Relaxed structures from a DFT study of interstitial Fe in C (Fd-3m)

They can include metastable forms and reference structures, such as a clean host or a free molecule. Learned potentials proposed many of the starting structures, and made any amorphous part.

A periodic cell (C128Fe, charge +2), relaxed in r2SCAN with forces of up to 0.25 eV/Å left:
129
Lattice="7.1195 -7.1195 0 7.1195 0 7.1195 0 -7.1195 7.1195" pbc="T T T"
C 4.894 -3.996 1.348
C 3.111 -2.224 1.337
C 1.333 -0.449 1.335
C 6.691 -5.782 1.36
C 7.557 -8.457 2.227
C 5.787 -6.677 2.235
C 4.007 -4.897 2.23
C 2.222 -3.116 2.23
C 6.675 -7.565 3.12
C 4.897 -5.786 3.119
C 8.445 -5.785 3.109
C 3.115 -4.01 3.114
C 6.676 -4.006 3.117
C 4.899 -2.252 3.095
C 1.326 -2.229 3.116
C 3.038 -0.478 3.058
C 7.57 -10.226 4.011
C 5.782 -8.45 4.005
C 9.32 -8.468 4.003
C 4.004 -6.673 4.006
C 7.56 -6.671 4.006
C 2.228 -4.895 4.007
C 5.783 -4.895 4.005
C 4.001 -3.126 4
C 4.792 -0.617 4.739
C 6.676 -9.335 4.894
C 4.895 -7.561 4.894
C 8.45 -7.556 4.894
C 3.118 -5.784 4.896
C 6.672 -5.783 4.895
C 1.347 -3.995 4.898
C 4.895 -4.008 4.893
C 8.432 -3.987 4.895
C 3.094 -2.247 4.887
C 6.685 -2.237 4.894
C 10.072 -5.634 5.01
C 7.604 -11.98 5.811
C 5.78 -10.213 5.794
C 9.342 -10.234 5.784
C 11.101 -8.482 5.762
C 4.003 -8.448 5.782
C 7.564 -8.448 5.785
C 2.231 -6.674 5.787
C 5.784 -6.673 5.783
C 9.318 -6.656 5.806
C 4.005 -4.895 5.784
C 7.554 -4.89 5.788
C 5.783 -3.119 5.782
C 6.678 -11.111 6.682
C 4.891 -9.334 6.68
C 8.458 -9.339 6.672
C 3.116 -7.564 6.673
C 6.676 -7.561 6.672
C 10.244 -7.556 6.665
C 1.354 -5.779 6.687
C 4.896 -5.785 6.671
C 8.435 -5.777 6.695
C 3.116 -4.005 6.672
C 6.67 -4.004 6.675
C 10.203 -3.944 6.75
C 4.894 -2.231 6.666
C 8.452 -2.222 6.679
C 6.723 -0.509 6.705
C 12.139 -5.874 6.836
C 7.59 -13.788 7.589
C 5.8 -11.983 7.605
C 9.35 -12.01 7.566
C 4.004 -10.214 7.587
C 7.568 -10.223 7.566
C 11.122 -10.235 7.558
C 2.224 -8.453 7.564
C 5.789 -8.458 7.554
C 12.901 -8.475 7.576
C 9.35 -8.449 7.559
C 4.005 -6.677 7.556
C 7.565 -6.674 7.565
C 11.14 -6.698 7.594
C 5.785 -4.897 7.56
C 9.332 -4.893 7.588
C 7.562 -3.12 7.567
C 10.237 -9.343 8.448
C 4.902 -7.579 8.431
C 3.107 -5.79 8.442
C 6.687 -5.787 8.442
C 4.894 -4.008 8.445
C 8.456 -11.121 8.452
C 6.679 -9.342 8.454
C 8.462 -7.562 8.452
C 12.02 -7.584 8.475
C 10.241 -5.786 8.462
C 8.452 -4.005 8.465
C 6.674 -2.232 8.457
C 9.32 -13.794 9.325
C 11.111 -12.024 9.323
C 5.79 -10.241 9.34
C 9.343 -10.232 9.336
C 12.896 -10.229 9.335
C 4.009 -8.48 9.314
C 7.576 -8.456 9.34
C 11.123 -8.458 9.345
C 5.82 -6.702 9.3
C 9.349 -6.676 9.346
C 7.572 -4.901 9.34
C 7.568 -12.009 9.351
C 4.894 -5.843 10.111
C 10.229 -11.122 10.225
C 8.458 -9.344 10.232
C 12.012 -9.333 10.224
C 6.689 -7.572 10.231
C 10.238 -7.563 10.234
C 8.464 -5.786 10.236
C 6.698 -3.983 10.211
C 4.052 -6.929 10.898
C 9.309 -11.999 11.1
C 12.973 -11.937 11.067
C 7.561 -10.232 11.121
C 11.101 -10.196 11.095
C 5.819 -8.499 11.105
C 9.342 -8.448 11.121
C 7.584 -6.684 11.133
C 11.978 -11.011 12.003
C 10.223 -9.325 12.011
C 8.466 -7.571 12.019
Fe 11.935 -12.989 12.06
C 6.786 -5.778 12.063
C 10.904 -11.823 12.889
C 9.32 -10.206 12.904
C 7.58 -8.472 12.904
C 13.104 -13.744 13.138

A periodic cell (C128Fe, net moment 2 μB), relaxed in r2SCAN with forces of up to 0.20 eV/Å left:
129
Lattice="7.1195 -7.1195 0 7.1195 0 7.1195 0 -7.1195 7.1195" pbc="T T T"
C 3.103 -2.241 1.32
C 1.318 -0.445 1.329
C 6.686 -5.776 1.356
C 4.897 -3.991 1.352
C 7.549 -8.457 2.223
C 5.785 -6.673 2.232
C 4.004 -4.894 2.232
C 2.212 -3.12 2.226
C 3.003 -0.53 3.03
C 6.673 -7.561 3.119
C 4.896 -5.784 3.12
C 8.456 -5.786 3.123
C 3.112 -4.009 3.114
C 6.681 -4.005 3.119
C 4.9 -2.262 3.082
C 1.318 -2.232 3.116
C 7.575 -10.217 4.007
C 9.306 -8.477 3.991
C 5.785 -8.448 4.008
C 4.004 -6.671 4.008
C 7.563 -6.671 4.009
C 2.227 -4.891 4.009
C 5.786 -4.895 4.007
C 4.002 -3.127 3.996
C 4.798 -0.629 4.689
C 6.686 -9.324 4.903
C 4.896 -7.56 4.897
C 8.456 -7.557 4.894
C 3.117 -5.782 4.898
C 6.675 -5.782 4.898
C 1.355 -3.987 4.905
C 4.895 -4.007 4.893
C 8.441 -3.987 4.897
C 3.095 -2.243 4.884
C 6.683 -2.233 4.888
C 10.116 -5.657 5.023
C 11.107 -8.476 5.741
C 7.625 -11.975 5.825
C 5.796 -10.188 5.822
C 9.35 -10.23 5.783
C 4.004 -8.449 5.785
C 7.573 -8.441 5.787
C 2.227 -6.671 5.789
C 5.786 -6.673 5.785
C 9.331 -6.658 5.8
C 4.007 -4.894 5.786
C 7.559 -4.89 5.79
C 5.783 -3.115 5.78
C 6.691 -11.1 6.699
C 4.896 -9.328 6.689
C 8.466 -9.335 6.676
C 3.112 -7.566 6.67
C 6.681 -7.56 6.675
C 10.25 -7.554 6.658
C 1.355 -5.775 6.693
C 4.895 -5.787 6.673
C 8.442 -5.782 6.693
C 3.119 -4.005 6.676
C 6.669 -4.004 6.675
C 10.206 -3.945 6.736
C 4.893 -2.222 6.66
C 8.441 -2.214 6.673
C 6.693 -0.451 6.696
C 12.044 -5.76 6.793
C 7.575 -13.792 7.583
C 5.796 -11.977 7.611
C 9.349 -12.016 7.569
C 3.997 -10.216 7.583
C 7.578 -10.221 7.578
C 11.128 -10.237 7.562
C 2.212 -8.454 7.56
C 5.789 -8.46 7.555
C 12.897 -8.455 7.563
C 9.359 -8.448 7.56
C 4.001 -6.684 7.553
C 7.567 -6.67 7.568
C 11.13 -6.676 7.585
C 5.784 -4.899 7.564
C 9.328 -4.885 7.588
C 7.554 -3.114 7.566
C 4.9 -7.598 8.417
C 3.095 -5.796 8.436
C 6.683 -5.792 8.447
C 8.466 -11.122 8.464
C 6.685 -9.34 8.459
C 10.245 -9.345 8.454
C 8.466 -7.561 8.453
C 12.015 -7.568 8.463
C 10.232 -5.782 8.465
C 4.893 -4.021 8.458
C 8.441 -4.007 8.465
C 6.662 -2.227 8.453
C 9.305 -13.808 9.322
C 11.107 -12.057 9.324
C 5.789 -10.244 9.34
C 12.897 -10.237 9.344
C 3.982 -8.506 9.293
C 7.581 -8.453 9.346
C 11.126 -8.453 9.347
C 5.811 -6.713 9.287
C 7.559 -4.897 9.348
C 7.574 -12.012 9.358
C 9.359 -10.239 9.351
C 9.344 -6.671 9.35
C 4.797 -5.991 10.05
C 10.25 -11.141 10.245
C 8.466 -9.346 10.238
C 12.016 -9.336 10.231
C 6.686 -7.571 10.229
C 10.237 -7.561 10.237
C 8.457 -5.781 10.239
C 6.693 -3.984 10.229
C 4.031 -6.992 10.807
C 9.33 -11.999 11.142
C 7.566 -10.232 11.129
C 11.13 -10.214 11.124
C 5.812 -8.513 11.087
C 9.345 -8.449 11.128
C 7.574 -6.664 11.136
C 13.058 -11.844 11.227
Fe 11.917 -13.022 11.894
C 12.044 -11.007 12.04
C 10.231 -9.334 12.017
C 8.457 -7.561 12.018
C 6.793 -5.726 12.073
C 9.327 -10.211 12.915
C 7.558 -8.451 12.902
C 11.018 -11.907 13.013
C 13.057 -13.692 13.074

A periodic cell (C128Fe, charge -2), relaxed in r2SCAN with forces of up to 0.16 eV/Å left:
129
Lattice="7.1195 -7.1195 0 7.1195 0 7.1195 0 -7.1195 7.1195" pbc="T T T"
C 6.674 -5.786 1.335
C 4.894 -4.005 1.334
C 3.128 -2.22 1.33
C 1.342 -0.434 1.331
C 7.572 -8.444 2.218
C 5.782 -6.677 2.226
C 4.002 -4.896 2.227
C 2.236 -3.108 2.218
C 6.677 -7.56 3.113
C 4.895 -5.786 3.116
C 8.453 -5.787 3.115
C 3.122 -4.003 3.113
C 6.672 -4.007 3.116
C 1.35 -2.214 3.11
C 4.894 -2.225 3.114
C 3.088 -0.471 3.12
C 7.604 -10.197 3.98
C 9.323 -8.475 3.999
C 5.787 -8.448 4
C 4.004 -6.676 4.007
C 7.559 -6.678 4.006
C 2.232 -4.891 4.001
C 5.782 -4.897 4.006
C 4.002 -3.118 4.006
C 10.915 -6.867 4.117
C 6.694 -9.327 4.89
C 4.896 -7.565 4.894
C 8.43 -7.585 4.903
C 3.117 -5.784 4.894
C 6.672 -5.787 4.896
C 1.354 -3.988 4.89
C 4.895 -4.007 4.896
C 8.453 -4.006 4.897
C 3.101 -2.245 4.902
C 6.675 -2.225 4.896
C 4.848 -0.55 4.938
C 10.112 -5.842 4.95
C 7.582 -12 5.766
C 5.8 -10.218 5.759
C 9.343 -10.24 5.784
C 4.006 -8.458 5.784
C 7.556 -8.458 5.784
C 11.094 -8.511 5.818
C 2.225 -6.675 5.784
C 5.781 -6.676 5.787
C 9.274 -6.711 5.82
C 4.003 -4.897 5.786
C 7.559 -4.897 5.787
C 5.782 -3.117 5.786
C 10.916 -5.002 5.974
C 6.666 -11.133 6.658
C 4.898 -9.351 6.668
C 8.446 -9.355 6.678
C 3.12 -7.563 6.673
C 6.67 -7.568 6.678
C 10.21 -7.589 6.698
C 1.336 -5.782 6.67
C 4.896 -5.784 6.675
C 8.431 -5.793 6.695
C 3.114 -4.01 6.678
C 6.677 -4.003 6.669
C 10.206 -4.01 6.7
C 4.888 -2.245 6.691
C 8.462 -2.223 6.663
C 6.678 -0.469 6.697
C 11.968 -5.825 6.777
C 7.568 -13.795 7.566
C 5.77 -12.027 7.563
C 9.344 -12.023 7.567
C 4.001 -10.232 7.565
C 7.553 -10.245 7.565
C 11.126 -10.24 7.567
C 2.228 -8.45 7.56
C 5.775 -8.456 7.566
C 9.328 -8.47 7.58
C 12.906 -8.47 7.579
C 4.006 -6.674 7.568
C 7.556 -6.673 7.568
C 11.094 -6.709 7.618
C 5.788 -4.89 7.558
C 9.323 -4.891 7.585
C 7.571 -3.108 7.554
C 6.693 -5.78 8.438
C 4.9 -3.985 8.436
C 8.47 -4 8.442
C 6.682 -2.209 8.439
C 8.453 -11.132 8.458
C 10.232 -9.355 8.464
C 6.668 -9.347 8.457
C 4.899 -7.558 8.461
C 8.445 -7.568 8.464
C 12.007 -7.581 8.473
C 3.123 -5.783 8.46
C 10.221 -5.793 8.474
C 9.344 -13.797 9.345
C 7.561 -12.02 9.347
C 11.145 -11.999 9.33
C 5.776 -10.237 9.346
C 12.931 -10.195 9.304
C 4.001 -8.455 9.342
C 11.124 -8.457 9.349
C 9.342 -6.674 9.35
C 5.799 -6.649 9.331
C 7.604 -4.869 9.305
C 9.343 -10.246 9.357
C 7.554 -8.455 9.355
C 5.04 -5.636 10.108
C 6.783 -3.906 10.135
C 10.25 -11.136 10.246
C 8.452 -9.348 10.243
C 12.02 -9.325 10.213
C 10.234 -7.567 10.239
C 6.666 -7.549 10.244
C 8.473 -5.78 10.217
C 13.076 -11.825 10.931
C 9.338 -12.031 11.141
C 7.559 -10.239 11.131
C 11.144 -10.218 11.109
C 5.769 -8.455 11.137
C 9.344 -8.457 11.132
C 7.582 -6.657 11.11
Fe 12.074 -12.82 11.933
C 12.156 -10.996 11.868
C 6.8 -5.677 11.905
C 10.242 -9.349 12.012
C 8.455 -7.562 12.011
C 9.344 -10.235 12.906
C 7.569 -8.458 12.906
C 12.836 -13.959 13.063

A periodic cell (C128Fe, charge -2, net moment 2 μB), relaxed in r2SCAN with forces of up to 0.13 eV/Å left:
129
Lattice="7.1195 -7.1195 0 7.1195 0 7.1195 0 -7.1195 7.1195" pbc="T T T"
C 6.669 -5.787 1.334
C 4.893 -4.008 1.333
C 3.133 -2.217 1.327
C 1.342 -0.428 1.328
C 7.575 -8.439 2.214
C 5.779 -6.678 2.228
C 3.999 -4.898 2.228
C 2.241 -3.103 2.213
C 6.678 -7.558 3.111
C 4.893 -5.785 3.117
C 8.455 -5.787 3.121
C 3.124 -4.001 3.111
C 6.673 -4.007 3.116
C 1.357 -2.207 3.104
C 4.894 -2.226 3.116
C 3.092 -0.464 3.129
C 7.614 -10.184 3.971
C 9.326 -8.472 3.999
C 5.788 -8.445 4
C 4.002 -6.676 4.006
C 7.558 -6.679 4.009
C 2.235 -4.889 3.998
C 5.782 -4.897 4.006
C 4.001 -3.119 4.008
C 10.906 -6.88 4.172
C 6.698 -9.322 4.887
C 4.897 -7.563 4.893
C 8.426 -7.588 4.908
C 3.117 -5.783 4.893
C 6.673 -5.786 4.897
C 1.361 -3.98 4.887
C 4.894 -4.008 4.895
C 8.455 -4.01 4.897
C 3.094 -2.252 4.905
C 6.671 -2.225 4.896
C 10.104 -5.869 4.982
C 4.82 -0.579 4.961
C 7.583 -11.988 5.748
C 5.807 -10.218 5.75
C 9.341 -10.24 5.784
C 4.007 -8.456 5.782
C 7.554 -8.459 5.785
C 11.077 -8.534 5.829
C 2.222 -6.672 5.781
C 5.781 -6.676 5.787
C 9.253 -6.723 5.835
C 4.002 -4.896 5.786
C 7.559 -4.899 5.789
C 5.78 -3.119 5.787
C 12.734 -6.888 5.999
C 10.912 -5.06 5.982
C 6.661 -11.137 6.65
C 4.9 -9.351 6.663
C 8.441 -9.359 6.681
C 3.119 -7.56 6.671
C 6.669 -7.569 6.679
C 10.194 -7.602 6.714
C 1.328 -5.78 6.662
C 4.897 -5.783 6.674
C 8.425 -5.798 6.7
C 3.112 -4.01 6.679
C 6.678 -4.002 6.667
C 10.216 -4.017 6.689
C 4.885 -2.25 6.696
C 8.463 -2.218 6.658
C 6.662 -0.468 6.697
C 11.931 -5.856 6.8
C 7.574 -3.104 7.548
C 7.558 -13.792 7.557
C 5.76 -12.032 7.565
C 9.342 -12.022 7.566
C 4.006 -10.236 7.557
C 7.549 -10.25 7.564
C 11.124 -10.241 7.568
C 5.775 -8.456 7.566
C 9.319 -8.479 7.589
C 12.91 -8.474 7.583
C 2.229 -8.449 7.559
C 4.007 -6.671 7.568
C 7.554 -6.674 7.57
C 11.074 -6.718 7.646
C 5.789 -4.889 7.555
C 9.329 -4.891 7.579
C 6.698 -5.778 8.434
C 4.903 -3.98 8.431
C 8.477 -3.993 8.433
C 6.686 -2.206 8.435
C 8.452 -11.132 8.459
C 10.23 -9.359 8.469
C 6.668 -9.349 8.458
C 4.901 -7.553 8.463
C 8.441 -7.571 8.468
C 12.003 -7.586 8.479
C 3.128 -5.781 8.463
C 10.212 -5.796 8.482
C 9.349 -13.792 9.349
C 7.56 -12.022 9.347
C 11.159 -11.991 9.328
C 5.776 -10.238 9.346
C 12.937 -10.185 9.295
C 4.005 -8.447 9.346
C 5.808 -6.641 9.33
C 7.614 -4.861 9.294
C 9.345 -10.251 9.361
C 7.55 -8.456 9.358
C 11.124 -8.458 9.352
C 9.339 -6.674 9.352
C 5.082 -5.602 10.094
C 6.804 -3.875 10.107
C 8.452 -9.35 10.243
C 12.022 -9.322 10.211
C 10.231 -7.569 10.24
C 6.664 -7.544 10.246
C 8.479 -5.778 10.21
C 10.26 -11.139 10.251
C 13.116 -11.795 10.91
C 9.341 -12.035 11.147
C 7.56 -10.238 11.131
C 11.157 -10.219 11.103
C 5.763 -8.458 11.14
C 9.341 -8.456 11.133
C 7.581 -6.641 11.1
C 12.195 -10.99 11.837
C 6.827 -5.603 11.833
Fe 12.119 -12.84 11.925
C 10.246 -9.351 12.01
C 8.447 -7.553 12.01
C 9.349 -10.237 12.902
C 7.56 -8.448 12.902

A periodic cell (C128Fe, charge -3, net moment 1 μB), relaxed in r2SCAN with forces of up to 0.21 eV/Å left:
129
Lattice="7.1195 -7.1195 0 7.1195 0 7.1195 0 -7.1195 7.1195" pbc="T T T"
C 6.671 -5.786 1.331
C 4.894 -4.008 1.331
C 3.132 -2.219 1.328
C 1.341 -0.431 1.328
C 7.573 -8.443 2.215
C 5.781 -6.678 2.226
C 4.001 -4.897 2.227
C 2.237 -3.105 2.215
C 6.678 -7.558 3.112
C 4.895 -5.786 3.115
C 8.456 -5.787 3.118
C 3.124 -4.002 3.111
C 6.673 -4.007 3.116
C 1.355 -2.208 3.106
C 4.894 -2.222 3.117
C 3.093 -0.465 3.134
C 7.612 -10.187 3.971
C 9.327 -8.471 4
C 5.789 -8.447 4
C 4.003 -6.675 4.007
C 7.56 -6.678 4.007
C 2.234 -4.89 3.999
C 5.782 -4.896 4.006
C 4.001 -3.118 4.006
C 10.904 -6.884 4.164
C 6.698 -9.323 4.889
C 4.897 -7.564 4.893
C 8.429 -7.587 4.905
C 3.117 -5.784 4.894
C 6.674 -5.786 4.895
C 1.359 -3.983 4.889
C 4.894 -4.006 4.895
C 8.457 -4.008 4.897
C 3.095 -2.252 4.906
C 6.672 -2.222 4.896
C 10.114 -5.856 4.964
C 4.824 -0.561 4.962
C 7.582 -11.993 5.75
C 5.805 -10.217 5.752
C 9.341 -10.241 5.783
C 4.007 -8.459 5.782
C 7.556 -8.457 5.783
C 11.08 -8.533 5.825
C 2.22 -6.673 5.782
C 5.781 -6.676 5.786
C 9.264 -6.717 5.826
C 4.003 -4.897 5.785
C 7.56 -4.898 5.787
C 5.781 -3.117 5.788
C 12.734 -6.892 5.999
C 10.902 -5.055 5.994
C 6.663 -11.138 6.651
C 4.9 -9.352 6.666
C 8.443 -9.357 6.679
C 3.119 -7.561 6.671
C 6.67 -7.569 6.678
C 10.201 -7.599 6.707
C 1.329 -5.78 6.665
C 4.896 -5.784 6.675
C 8.429 -5.795 6.697
C 3.112 -4.011 6.678
C 6.678 -4.002 6.668
C 10.212 -4.025 6.694
C 4.884 -2.25 6.695
C 8.461 -2.218 6.659
C 6.657 -0.466 6.695
C 11.945 -5.851 6.788
C 7.562 -13.794 7.558
C 5.762 -12.034 7.559
C 9.342 -12.024 7.567
C 4.002 -10.235 7.559
C 7.549 -10.248 7.564
C 11.126 -10.242 7.568
C 5.773 -8.456 7.566
C 9.322 -8.475 7.585
C 12.908 -8.472 7.581
C 2.229 -8.45 7.559
C 4.006 -6.673 7.569
C 7.556 -6.673 7.567
C 11.082 -6.715 7.639
C 5.789 -4.891 7.556
C 9.327 -4.89 7.581
C 7.573 -3.105 7.553
C 6.697 -5.779 8.433
C 4.901 -3.983 8.434
C 8.474 -3.997 8.437
C 6.683 -2.208 8.436
C 8.452 -11.131 8.459
C 10.231 -9.358 8.467
C 6.668 -9.348 8.458
C 4.901 -7.555 8.463
C 8.443 -7.569 8.467
C 12.004 -7.585 8.478
C 3.127 -5.782 8.463
C 10.215 -5.796 8.479
C 9.348 -13.797 9.345
C 7.561 -12.023 9.347
C 11.157 -11.997 9.332
C 5.776 -10.237 9.347
C 12.936 -10.189 9.298
C 4.002 -8.449 9.345
C 9.342 -6.673 9.35
C 5.805 -6.641 9.329
C 7.611 -4.862 9.297
C 9.346 -10.25 9.36
C 7.549 -8.454 9.358
C 11.125 -8.458 9.352
C 5.073 -5.614 10.101
C 6.798 -3.883 10.113
C 10.259 -11.139 10.25
C 8.451 -9.349 10.242
C 12.021 -9.324 10.211
C 10.232 -7.568 10.24
C 6.663 -7.541 10.249
C 8.478 -5.78 10.211
C 13.115 -11.806 10.917
C 9.344 -12.035 11.145
C 7.56 -10.238 11.132
C 11.157 -10.22 11.107
C 5.762 -8.45 11.144
C 9.343 -8.457 11.133
C 7.581 -6.641 11.104
C 12.192 -10.988 11.843
C 6.818 -5.612 11.841
Fe 12.112 -12.807 11.921
C 10.245 -9.353 12.011
C 8.448 -7.556 12.008
C 9.348 -10.235 12.906
C 7.562 -8.448 12.904

A periodic cell (C128Fe, charge +1, net moment 1 μB), relaxed in r2SCAN with forces of up to 0.18 eV/Å left:
129
Lattice="7.1195 -7.1195 0 7.1195 0 7.1195 0 -7.1195 7.1195" pbc="T T T"
C 3.101 -2.233 1.327
C 1.316 -0.446 1.328
C 6.685 -5.775 1.359
C 4.895 -3.99 1.356
C 7.547 -8.457 2.223
C 5.785 -6.672 2.235
C 4.002 -4.893 2.234
C 2.212 -3.119 2.228
C 2.996 -0.517 3.043
C 6.673 -7.56 3.12
C 4.895 -5.783 3.121
C 8.457 -5.786 3.124
C 3.11 -4.01 3.116
C 6.682 -4.006 3.121
C 4.901 -2.264 3.084
C 1.316 -2.233 3.115
C 7.573 -10.217 4.011
C 9.304 -8.478 3.994
C 5.784 -8.445 4.009
C 4.003 -6.672 4.008
C 7.564 -6.67 4.01
C 2.224 -4.893 4.01
C 5.786 -4.895 4.008
C 4.001 -3.129 3.997
C 4.801 -0.635 4.688
C 6.685 -9.322 4.905
C 4.895 -7.558 4.897
C 8.457 -7.556 4.894
C 3.115 -5.783 4.897
C 6.676 -5.782 4.898
C 1.347 -3.991 4.903
C 4.895 -4.009 4.893
C 8.446 -3.989 4.901
C 3.092 -2.247 4.883
C 6.687 -2.237 4.889
C 10.138 -5.649 5.031
C 11.106 -8.481 5.742
C 7.606 -11.975 5.824
C 5.795 -10.181 5.825
C 9.345 -10.234 5.786
C 4.003 -8.446 5.786
C 7.574 -8.439 5.789
C 2.224 -6.671 5.786
C 5.786 -6.672 5.785
C 9.342 -6.661 5.797
C 4.005 -4.895 5.785
C 7.562 -4.891 5.789
C 5.785 -3.117 5.78
C 6.684 -11.1 6.699
C 4.894 -9.324 6.691
C 8.465 -9.336 6.676
C 3.11 -7.564 6.67
C 6.682 -7.559 6.675
C 10.252 -7.556 6.659
C 1.346 -5.778 6.689
C 4.895 -5.787 6.671
C 8.447 -5.778 6.69
C 3.117 -4.006 6.675
C 6.67 -4.005 6.675
C 10.205 -3.939 6.741
C 4.894 -2.225 6.66
C 8.441 -2.214 6.675
C 6.689 -0.458 6.697
C 12.037 -5.757 6.802
C 7.572 -13.788 7.583
C 5.795 -11.975 7.617
C 9.345 -12.014 7.565
C 3.998 -10.211 7.589
C 7.578 -10.222 7.577
C 11.126 -10.238 7.562
C 2.212 -8.452 7.561
C 5.791 -8.458 7.555
C 12.892 -8.458 7.567
C 9.359 -8.45 7.559
C 4 -6.683 7.551
C 7.572 -6.671 7.564
C 11.126 -6.677 7.59
C 5.785 -4.9 7.562
C 9.329 -4.883 7.59
C 7.554 -3.114 7.566
C 4.901 -7.595 8.416
C 3.092 -5.797 8.432
C 6.687 -5.791 8.443
C 8.465 -11.123 8.463
C 6.684 -9.342 8.457
C 10.245 -9.345 8.454
C 8.468 -7.564 8.451
C 12.014 -7.567 8.466
C 10.23 -5.781 8.468
C 4.893 -4.021 8.455
C 8.441 -4.005 8.466
C 6.662 -2.227 8.453
C 9.304 -13.805 9.321
C 11.105 -12.057 9.319
C 5.791 -10.244 9.341
C 9.359 -10.24 9.349
C 12.892 -10.233 9.341
C 3.993 -8.5 9.299
C 7.583 -8.458 9.342
C 11.125 -8.452 9.348
C 5.821 -6.715 9.283
C 9.344 -6.672 9.35
C 7.56 -4.898 9.347
C 7.574 -12.011 9.36
C 4.8 -5.993 10.043
C 10.252 -11.14 10.244
C 8.467 -9.348 10.236
C 12.015 -9.333 10.232
C 6.69 -7.577 10.223
C 10.236 -7.561 10.237
C 8.457 -5.782 10.236
C 6.689 -3.982 10.223
C 4.051 -6.997 10.802
C 9.341 -12.002 11.139
C 7.571 -10.235 11.127
C 11.125 -10.208 11.123
C 5.821 -8.517 11.085
C 9.344 -8.45 11.126
C 7.575 -6.672 11.128
C 13.038 -11.826 11.215
Fe 11.959 -13.021 11.894
C 12.038 -10.997 12.043
C 10.229 -9.332 12.018
C 8.457 -7.564 12.017
C 6.777 -5.748 12.052
C 9.328 -10.21 12.916
C 7.559 -8.452 12.901
C 11.026 -11.903 13.017
C 13.037 -13.705 13.091

A periodic cell (C128Fe, charge +1, net moment 3 μB), relaxed in r2SCAN with forces of up to 0.27 eV/Å left:
129
Lattice="7.1195 -7.1195 0 7.1195 0 7.1195 0 -7.1195 7.1195" pbc="T T T"
C 3.104 -2.245 1.316
C 1.317 -0.457 1.316
C 6.694 -5.776 1.36
C 4.904 -3.986 1.36
C 7.549 -8.464 2.216
C 5.786 -6.672 2.231
C 4.006 -4.893 2.231
C 2.216 -3.13 2.216
C 3.006 -0.556 3.005
C 6.669 -7.568 3.112
C 4.897 -5.783 3.118
C 8.432 -5.794 3.092
C 3.113 -4.012 3.113
C 6.678 -4.003 3.121
C 1.318 -2.244 3.104
C 4.886 -2.247 3.093
C 7.58 -10.218 4.007
C 9.3 -8.497 3.982
C 5.786 -8.449 4.008
C 4.006 -6.673 4.007
C 7.554 -6.681 3.999
C 2.23 -4.893 4.008
C 5.785 -4.895 4.006
C 3.998 -3.126 3.999
C 10.093 -5.914 4.764
C 4.764 -0.589 4.763
C 6.694 -9.32 4.904
C 4.897 -7.561 4.897
C 8.433 -7.587 4.886
C 3.12 -5.784 4.896
C 6.674 -5.787 4.893
C 1.36 -3.986 4.903
C 4.894 -4.008 4.893
C 8.454 -4.012 4.893
C 3.093 -2.247 4.884
C 6.669 -2.228 4.894
C 7.635 -11.97 5.83
C 5.827 -10.164 5.829
C 9.35 -10.23 5.788
C 11.099 -8.479 5.769
C 4.006 -8.45 5.787
C 7.567 -8.448 5.79
C 2.23 -6.672 5.787
C 5.785 -6.673 5.785
C 9.321 -6.698 5.77
C 4.006 -4.894 5.786
C 7.561 -4.898 5.782
C 5.78 -3.118 5.782
C 6.707 -11.092 6.707
C 4.904 -9.32 6.695
C 8.468 -9.332 6.681
C 3.113 -7.568 6.668
C 6.678 -7.558 6.677
C 10.244 -7.556 6.663
C 1.36 -5.777 6.694
C 4.893 -5.788 6.672
C 8.453 -5.786 6.668
C 3.121 -4.003 6.677
C 6.671 -4.009 6.671
C 10.217 -3.979 6.701
C 4.894 -2.227 6.668
C 8.449 -2.231 6.664
C 6.702 -0.461 6.7
C 12.07 -5.73 6.82
C 7.579 -13.792 7.581
C 5.828 -11.971 7.635
C 9.35 -12.011 7.569
C 4.006 -10.219 7.58
C 7.585 -10.213 7.586
C 11.125 -10.234 7.565
C 2.216 -8.463 7.55
C 12.9 -8.459 7.566
C 5.788 -8.448 7.568
C 9.354 -8.444 7.568
C 3.998 -6.681 7.554
C 7.565 -6.672 7.566
C 11.132 -6.667 7.584
C 5.78 -4.898 7.562
C 9.339 -4.899 7.565
C 7.557 -3.122 7.558
C 4.886 -7.587 8.432
C 3.092 -5.795 8.432
C 8.449 -4.016 8.448
C 6.665 -2.232 8.449
C 8.467 -11.118 8.467
C 6.681 -9.333 8.467
C 10.243 -9.341 8.459
C 8.459 -7.557 8.458
C 12.018 -7.566 8.461
C 6.668 -5.786 8.453
C 10.234 -5.782 8.461
C 4.893 -4.012 8.453
C 9.299 -13.818 9.302
C 11.098 -12.03 9.321
C 12.899 -10.234 9.341
C 3.981 -8.499 9.3
C 11.127 -8.451 9.348
C 5.768 -6.699 9.321
C 9.347 -6.671 9.348
C 7.564 -4.899 9.341
C 7.567 -12.01 9.351
C 5.788 -10.231 9.352
C 9.354 -10.231 9.355
C 7.567 -8.445 9.354
C 4.76 -5.919 10.09
C 10.243 -11.136 10.243
C 8.459 -9.341 10.242
C 12.018 -9.338 10.234
C 6.664 -7.556 10.243
C 10.238 -7.562 10.237
C 8.461 -5.782 10.234
C 6.702 -3.979 10.219
C 10.937 -13.978 10.938
C 9.32 -12.029 11.101
C 7.565 -10.234 11.128
C 11.132 -10.215 11.133
C 5.769 -8.479 11.1
C 9.347 -8.451 11.128
C 7.583 -6.666 11.134
C 13.077 -11.843 11.211
Fe 11.954 -12.966 11.95
C 10.234 -9.338 12.017
C 8.461 -7.566 12.018
C 12.07 -10.978 12.071
C 6.821 -5.73 12.069
C 9.339 -10.234 12.9
C 7.564 -8.459 12.901
C 13.072 -13.712 13.073
C 11.205 -11.844 13.075
